Trigonal Ti5NbN6 from first principles

The starting structure is that of TiN (Fm-3m), with 1/6 of the Ti replaced by Nb in one ordered arrangement.

How was it computed?
VASP relaxed the cell in r2SCAN, with PBE PAW potentials (N, Ti_sv, Nb_sv), a 520 eV cutoff, Gaussian smearing of 0.1 eV. A copy was also relaxed with PBE (VASP) and the machine-learned potential PET-OMat-S.

Computing times, on virtual CPUs of a shared server
Method | k-points | One run
r2SCAN (VASP) | 13×13×2 | not given
r2SCAN (GPAW) | 13×13×2 | 7.1 min on 8 CPUs
PBE (VASP) | 13×13×2 | not given
TPSS (Quantum ESPRESSO) | 13×13×2 | not given
PET-OMat-S | n/a | under 1 s on 1 CPU
One run is the wall time to compute the 12-atom cell from scratch, at fixed geometry with those k-points, plus any analysis of its bands, orbitals and charges, which differs between methods.

The density of states is a broadened average over interpolated bands, and can be 20% or more from the value at the Fermi level itself.

Where are the atoms?
data_Ti5NbN6
_symmetry_space_group_name_H-M 'P-3m1'
_symmetry_Int_Tables_number 164
_cell_length_a 3.009
_cell_length_b 3.009
_cell_length_c 14.886
_cell_angle_alpha 90
_cell_angle_beta 90
_cell_angle_gamma 120
loop_
_atom_site_label
_atom_site_fract_x
_atom_site_fract_y
_atom_site_fract_z
N1 0 0 0.2536
N2 0.6667 0.3333 0.0917
N3 0.3333 0.6667 0.4181
Ti1 0.6667 0.3333 0.3362
Ti2 0.3333 0.6667 0.1715
Ti3 0 0 0.5
Nb1 0 0 0

What is known of its stability?
At 0 K, PBE finds no imaginary vibration at the zone centre, though PET-OMat-S finds it unstable, with imaginary vibration in a supercell of 48 atoms (down to 178i cm⁻¹).

What does the calculation predict?
Formation energy (eV/atom): r2SCAN gives −1.844, PBE gives −1.618, PET-OMat-S gives −1.641
Bulk modulus (GPa): PBE gives 281, PET-OMat-S gives 276
Density of states within 0.4 eV of E_F (states/eV per atom): r2SCAN gives 0.42, PBE gives 0.44
Shear modulus (GPa): PBE gives 181, PET-OMat-S gives 145